Relaxed structures: YFe2Ga2C

One point defect at a time was put into YFe2Ga2C: C vacancy; Ga-on-Fe antisite; C-on-Ga antisite. The perfect cell has 24 atoms. Its lattice was held, and the atoms relaxed.

YFe2Ga2C (P4/mmm), relaxed in PBEsol (GPAW):
{"group": "P4/mmm", "cell": {"a": 3.824, "c": 5.475}, "sites": [["C", "1b", 0, 0, 0.5], ["Fe", "2e", 0, 0.5, 0.5], ["Ga", "2h", 0.5, 0.5, 0.2262], ["Y", "1a", 0, 0, 0]]}

A neutral C vacancy in YFe2Ga2C (P4/mmm), 24-atom cell, spin-polarized, relaxed in r2SCAN (VASP):
{"group": "I4/mmm", "cell": {"a": 7.666, "c": 10.998}, "sites": [["C", "2b", 0, 0, 0.5], ["C", "4c", 0, 0.5, 0], ["Fe", "8i", 0, 0.2434, 0], ["Fe", "8j", 0, 0.2538, 0.5], ["Ga", "16m", 0.2437, 0.2437, 0.139], ["Y", "4d", 0, 0.5, 0.25], ["Y", "4e", 0, 0, 0.2666]]}

A neutral C vacancy in YFe2Ga2C (P4/mmm), 24-atom cell, spin-polarized, relaxed in PBEsol (GPAW):
{"group": "I4/mmm", "cell": {"a": 7.648, "c": 10.951}, "sites": [["C", "2b", 0, 0, 0.5], ["C", "4c", 0, 0.5, 0], ["Fe", "8i", 0, 0.2654, 0], ["Fe", "8j", 0, 0.2444, 0.5], ["Ga", "16m", 0.2424, 0.2424, 0.134], ["Y", "4d", 0, 0.5, 0.25], ["Y", "4e", 0, 0, 0.259]]}

A neutral Ga-on-Fe antisite in YFe2Ga2C (P4/mmm), 24-atom cell, relaxed in r2SCAN (VASP):
{"group": "Immm", "cell": {"a": 7.666, "b": 7.666, "c": 10.998}, "sites": [["C", "4e", 0.2372, 0.5, 0.5], ["C", "4f", 0.249, 0, 0.5], ["Fe", "2b", 0, 0.5, 0.5], ["Fe", "2c", 0, 0, 0.5], ["Fe", "2d", 0, 0.5, 0], ["Fe", "8n", 0.2437, 0.2528, 0.5], ["Ga", "2a", 0, 0, 0], ["Ga", "8l", 0, 0.2479, 0.3628], ["Ga", "8l", 0, 0.2622, 0.1391], ["Y", "8m", 0.2478, 0, 0.2463]]}

A neutral Ga-on-Fe antisite in YFe2Ga2C (P4/mmm), 24-atom cell, relaxed in PBEsol (GPAW):
{"group": "Immm", "cell": {"a": 7.648, "b": 7.648, "c": 10.951}, "sites": [["C", "4e", 0.2366, 0.5, 0.5], ["C", "4f", 0.2491, 0, 0.5], ["Fe", "2b", 0, 0.5, 0.5], ["Fe", "2c", 0, 0, 0.5], ["Fe", "2d", 0, 0.5, 0], ["Fe", "8n", 0.2432, 0.2526, 0.5], ["Ga", "2a", 0, 0, 0], ["Ga", "8l", 0, 0.2473, 0.3619], ["Ga", "8l", 0, 0.2633, 0.1394], ["Y", "8m", 0.2478, 0, 0.2463]]}

A neutral C-on-Ga antisite in YFe2Ga2C (P4/mmm), 24-atom cell, spin-polarized, relaxed in r2SCAN (VASP):
{"group": "I4mm", "cell": {"a": 7.666, "c": 10.998}, "sites": [["C", "2a", 0, 0, 0.4303], ["C", "8c", 0.248, 0.248, 0.9982], ["Fe", "8d", 0, 0.2365, 0.4897], ["Fe", "8d", 0, 0.2522, 0.9972], ["Ga", "2a", 0, 0, 0.1359], ["Ga", "2a", 0, 0, 0.645], ["Ga", "2a", 0, 0, 0.8631], ["Ga", "4b", 0, 0.5, 0.1331], ["Ga", "4b", 0, 0.5, 0.3584], ["Y", "8c", 0.243, 0.243, 0.2506]]}
